Relaxed structures: Cd5Hg2SeTe6

Biaxial strain was applied to Cd5Hg2SeTe6 in the (001) plane. Positive strain is tensile. Indices refer to the conventional cell of the ordered crystal (Imm2). The atoms and the rest of the lattice relaxed, so that the only stress is the imposed one.

Cd5Hg2SeTe6 (Imm2), +1% biaxial strain in the (001) plane, relaxed in r2SCAN:
{"group": "Imm2", "cell": {"a": 4.651, "b": 32.506, "c": 6.396}, "sites": [["Cd", "2b", 0, 0.5, 0.0278], ["Cd", "4d", 0, 0.0664, 0.996], ["Cd", "4d", 0, 0.2127, 0.9954], ["Hg", "4d", 0, 0.3579, 0.9951], ["Se", "2a", 0, 0, 0.7483], ["Te", "4d", 0, 0.1399, 0.7513], ["Te", "4d", 0, 0.2855, 0.748], ["Te", "4d", 0, 0.4314, 0.7511]]}

Cd5Hg2SeTe6 (Imm2), +1% biaxial strain in the (001) plane, relaxed in PBE:
{"group": "Imm2", "cell": {"a": 4.694, "b": 32.832, "c": 6.472}, "sites": [["Cd", "2b", 0, 0.5, 0.0251], ["Cd", "4d", 0, 0.0664, 0.9955], ["Cd", "4d", 0, 0.2129, 0.9959], ["Hg", "4d", 0, 0.3579, 0.9961], ["Se", "2a", 0, 0, 0.748], ["Te", "4d", 0, 0.1401, 0.7523], ["Te", "4d", 0, 0.2855, 0.7481], ["Te", "4d", 0, 0.4313, 0.7505]]}

Cd5Hg2SeTe6 (Imm2), +2% biaxial strain in the (001) plane, relaxed in r2SCAN:
{"group": "Imm2", "cell": {"a": 4.697, "b": 32.827, "c": 6.304}, "sites": [["Cd", "2b", 0, 0.5, 0.0274], ["Cd", "4d", 0, 0.0664, 0.9957], ["Cd", "4d", 0, 0.2128, 0.9954], ["Hg", "4d", 0, 0.3579, 0.9957], ["Se", "2a", 0, 0, 0.7477], ["Te", "4d", 0, 0.14, 0.7517], ["Te", "4d", 0, 0.2855, 0.748], ["Te", "4d", 0, 0.4314, 0.7508]]}

Cd5Hg2SeTe6 (Imm2), +2% biaxial strain in the (001) plane, relaxed in PBE:
{"group": "Imm2", "cell": {"a": 4.74, "b": 33.157, "c": 6.384}, "sites": [["Cd", "2b", 0, 0.5, 0.0244], ["Cd", "4d", 0, 0.0663, 0.9953], ["Cd", "4d", 0, 0.2129, 0.996], ["Hg", "4d", 0, 0.358, 0.9968], ["Se", "2a", 0, 0, 0.7474], ["Te", "4d", 0, 0.1401, 0.7527], ["Te", "4d", 0, 0.2856, 0.7482], ["Te", "4d", 0, 0.4312, 0.7502]]}

Cd5Hg2SeTe6 (Imm2), +3% biaxial strain in the (001) plane, relaxed in r2SCAN:
{"group": "Imm2", "cell": {"a": 4.743, "b": 33.149, "c": 6.209}, "sites": [["Cd", "2b", 0, 0.5, 0.027], ["Cd", "4d", 0, 0.0663, 0.9954], ["Cd", "4d", 0, 0.2128, 0.9955], ["Hg", "4d", 0, 0.358, 0.9964], ["Se", "2a", 0, 0, 0.7471], ["Te", "4d", 0, 0.14, 0.7522], ["Te", "4d", 0, 0.2856, 0.7481], ["Te", "4d", 0, 0.4313, 0.7505]]}

Cd5Hg2SeTe6 (Imm2), +3% biaxial strain in the (001) plane, relaxed in PBE:
{"group": "Imm2", "cell": {"a": 4.787, "b": 33.482, "c": 6.296}, "sites": [["Cd", "2b", 0, 0.5, 0.0237], ["Cd", "4d", 0, 0.0663, 0.9949], ["Cd", "4d", 0, 0.213, 0.9962], ["Hg", "4d", 0, 0.358, 0.9975], ["Se", "2a", 0, 0, 0.7467], ["Te", "4d", 0, 0.1401, 0.7531], ["Te", "4d", 0, 0.2856, 0.7483], ["Te", "4d", 0, 0.4311, 0.7499]]}

Cd5Hg2SeTe6 (Imm2), +3% biaxial strain in the (001) plane, other dimensions held, relaxed in r2SCAN:
{"group": "Imm2", "cell": {"a": 4.743, "b": 33.149, "c": 6.485}, "sites": [["Cd", "2b", 0, 0.5, 0.9749], ["Cd", "4d", 0, 0.0664, 0.0049], ["Cd", "4d", 0, 0.2129, 0.0037], ["Hg", "4d", 0, 0.358, 0.0035], ["Se", "2a", 0, 0, 0.2513], ["Te", "4d", 0, 0.1402, 0.2485], ["Te", "4d", 0, 0.2857, 0.2517], ["Te", "4d", 0, 0.4313, 0.2495]]}

Cd5Hg2SeTe6 (Imm2), +3% biaxial strain in the (001) plane, other dimensions held, relaxed in PBE:
{"group": "Imm2", "cell": {"a": 4.787, "b": 33.482, "c": 6.56}, "sites": [["Cd", "2b", 0, 0.5, 0.0225], ["Cd", "4d", 0, 0.0664, 0.9948], ["Cd", "4d", 0, 0.2131, 0.9967], ["Hg", "4d", 0, 0.3581, 0.9974], ["Se", "2a", 0, 0, 0.7485], ["Te", "4d", 0, 0.1403, 0.7524], ["Te", "4d", 0, 0.2857, 0.7483], ["Te", "4d", 0, 0.4312, 0.7499]]}
